Crystal record: Sc4ZnC2Pb (P-6m2)

Sc4ZnC2Pb was modelled from Sc4GaC2Sb (P-6m2) by replacing Sb by Pb, then replacing Ga by Zn.

Method
Our DFT code relaxed the cell in r2SCAN, with our DFT code's soft PAW datasets, plane waves to 500 eV, Gaussian smearing of 0.1 eV. A copy was also relaxed with the hybrid HSE06 (our DFT code), PBEsol (our DFT code) and the machine-learned potential PET-OMAD-S.

Computing times, on virtual CPUs of a shared AMD EPYC server
Method | k-points | One run
r2SCAN (our DFT code) | 14×14×3 | 68 s on 1 CPU
PBEsol (our DFT code) | 14×14×3 | 42 s on 1 CPU
LAK (VASP) | 14×14×3 | not given
r2SCAN-L (VASP) | 14×14×3 | not given
HSE06 (our DFT code) | 11×11×3 | 43 s on 6 CPUs
PET-OMAD-S | n/a | under 1 s on 1 CPU
One run is the wall time to compute the 8-atom cell from scratch, at fixed geometry with those k-points, plus any analysis of its bands, orbitals and charges, which differs between methods.

The formation energy's elemental references include diamond-cubic C. HSE06 tends to make a metal's bands too wide and its moments too large, so a GGA is often nearer to measurement. The density of states is a broadened average over interpolated bands, and can be 20% or more from the value at the Fermi level itself.

Structure
data_Sc4ZnC2Pb
_symmetry_space_group_name_H-M 'P-6m2'
_symmetry_Int_Tables_number 187
_cell_length_a 3.352
_cell_length_b 3.352
_cell_length_c 14.846
_cell_angle_alpha 90
_cell_angle_beta 90
_cell_angle_gamma 120
loop_
_atom_site_label
_atom_site_fract_x
_atom_site_fract_y
_atom_site_fract_z
C1 0.3333 0.6667 0.2464
Sc1 0.6667 0.3333 0.3258
Sc2 0 0 0.161
Zn1 0.6667 0.3333 0
Pb1 0 0 0.5

Properties
Property | r2SCAN | HSE06 | PBEsol | PET-OMAD-S
Formation energy (eV/atom) | −0.631 | −0.614 | −0.520 | −0.513
Volume per atom (Å³) | 18.05 | 18.16 | 17.56 | 17.51
Bulk modulus (GPa) | 87 | 86 | 86 | 77
Density of states at E_F (states/eV per atom) | 0.63 | 0.38 | 0.76 | n/a
Shear modulus (GPa) | 44 | n/a | 42 | 41
Debye temperature from elasticity (K) | 358 | n/a | 348 | 343
Highest phonon at Γ (cm⁻¹) | n/a | n/a | 510 | 490

It has no band gap in r2SCAN. It has none in HSE06 either.

Stability
At 0 K, PBEsol finds no imaginary vibration at the zone centre, though PET-OMAD-S finds it unstable, with imaginary vibration in a supercell of 32 atoms (down to 55i cm⁻¹).